Relaxed structures: Hf2TaMoGe2

In Hf2TaMoGe2, every Hf atom was replaced by Ti or Zr. Each began in the structure of Hf2TaMoGe2, and the atoms and the lattice relaxed within its symmetry.

Ti2TaMoGe2 (Pmc21), relaxed in PBEsol (VASP):
{"group": "Pmc2_1", "cell": {"a": 3.406, "b": 8.313, "c": 6.761}, "sites": [["Ge", "2a", 0, 0.3936, 0.7408], ["Ge", "2b", 0.5, 0.1121, 0.26], ["Mo", "2a", 0, 0.3131, 0.1336], ["Ta", "2b", 0.5, 0.187, 0.8698], ["Ti", "2a", 0, 0.0802, 0.5513], ["Ti", "2b", 0.5, 0.4167, 0.4446]]}

Zr2TaMoGe2 (Pmc21), relaxed in PBEsol (VASP):
{"group": "Pmc2_1", "cell": {"a": 3.569, "b": 8.427, "c": 7.004}, "sites": [["Ge", "2a", 0, 0.3933, 0.7502], ["Ge", "2b", 0.5, 0.1107, 0.2497], ["Mo", "2a", 0, 0.3095, 0.1301], ["Ta", "2b", 0.5, 0.1915, 0.8741], ["Zr", "2a", 0, 0.0824, 0.546], ["Zr", "2b", 0.5, 0.415, 0.4499]]}

Ti2TaMoGe2 (Pmc21), held on the lattice of Hf2TaMoGe2, relaxed in r2SCAN (VASP):
{"group": "Pmc2_1", "cell": {"a": 3.564, "b": 8.435, "c": 6.988}, "sites": [["Ge", "2a", 0, 0.3945, 0.7436], ["Ge", "2b", 0.5, 0.1104, 0.2567], ["Mo", "2a", 0, 0.3103, 0.1332], ["Ta", "2b", 0.5, 0.1902, 0.872], ["Ti", "2a", 0, 0.0805, 0.5484], ["Ti", "2b", 0.5, 0.4158, 0.4461]]}

Ti2TaMoGe2 (Pmc21), held on the lattice of Hf2TaMoGe2, relaxed in PBEsol (VASP):
{"group": "Pmc2_1", "cell": {"a": 3.536, "b": 8.389, "c": 6.956}, "sites": [["Ge", "2a", 0, 0.3943, 0.7425], ["Ge", "2b", 0.5, 0.1112, 0.2582], ["Mo", "2a", 0, 0.3108, 0.1321], ["Ta", "2b", 0.5, 0.1895, 0.8723], ["Ti", "2a", 0, 0.0798, 0.5496], ["Ti", "2b", 0.5, 0.4168, 0.4453]]}
